Computed properties of SrCuBiTe3 (P21/m)

This crystal was modelled from BaCuBiTe3 (P21/m) by replacing Ba by Sr.

Our DFT code relaxed the cell in PBEsol, with our DFT code's soft PAW datasets, plane waves to 420 eV, Gaussian smearing of 0.02 eV. That geometry also served for the hybrid HSE06 (our DFT code) and PBEsol+D3(BJ)+U (VASP; U = 7 eV on Cu d).

Computing times, on virtual CPUs of a shared AMD EPYC server
Method | k-points | One run
PBEsol (our DFT code) | 3×6×3 | 66 s on 1 CPU
PBEsol+D3(BJ)+U (VASP) | 3×6×3 | not given
r2SCAN (our DFT code) | 3×6×3 | 1.9 min on 1 CPU
SCAN0 (VASP) | 2×3×2 | not given
HSE06 (our DFT code) | 2×3×2 | 63 s on 2 CPUs
One run is the wall time to compute the 12-atom cell from scratch, at fixed geometry with those k-points, plus any analysis of its bands, orbitals and charges, which differs between methods.

Spin-orbit coupling is left out of the properties listed below, though the crystal holds Bi and Te.

The crystal is monoclinic (P21/m). Its primitive cell in fractional coordinates:
a, b, c = 9.254, 4.325, 9.409 Å; α, β, γ = 90°, 101.42°, 90°
Cu 0.0654 0.75 0.5694
Cu 0.9346 0.25 0.4306
Te 0.107 0.75 0.8701
Te 0.893 0.25 0.1299
Te 0.5734 0.75 0.8171
Te 0.4266 0.25 0.1829
Te 0.7815 0.75 0.483
Te 0.2185 0.25 0.517
Sr 0.164 0.75 0.2481
Sr 0.836 0.25 0.7519
Bi 0.6605 0.75 0.1514
Bi 0.3395 0.25 0.8486

Property | Method and value
Band gap (eV) | PBEsol gives 0.54, HSE06 gives 1.34, PBEsol+D3(BJ)+U gives 0.87
Formation energy (eV/atom) | PBEsol gives −0.636
Volume per atom (Å³) | PBEsol gives 30.76
Bulk modulus (GPa) | PBEsol gives 35

In PBEsol the gap is nearly direct; the valence edge is mainly Te p and Cu d; the conduction edge is mainly Bi p. SCAN0 typically makes a semiconductor's gap 0.7 eV too wide. The hybrid SCAN0 in the program VASP disagrees on the band gap, giving 2.04 eV.

At 0 K, PBEsol finds no imaginary vibration at the zone centre.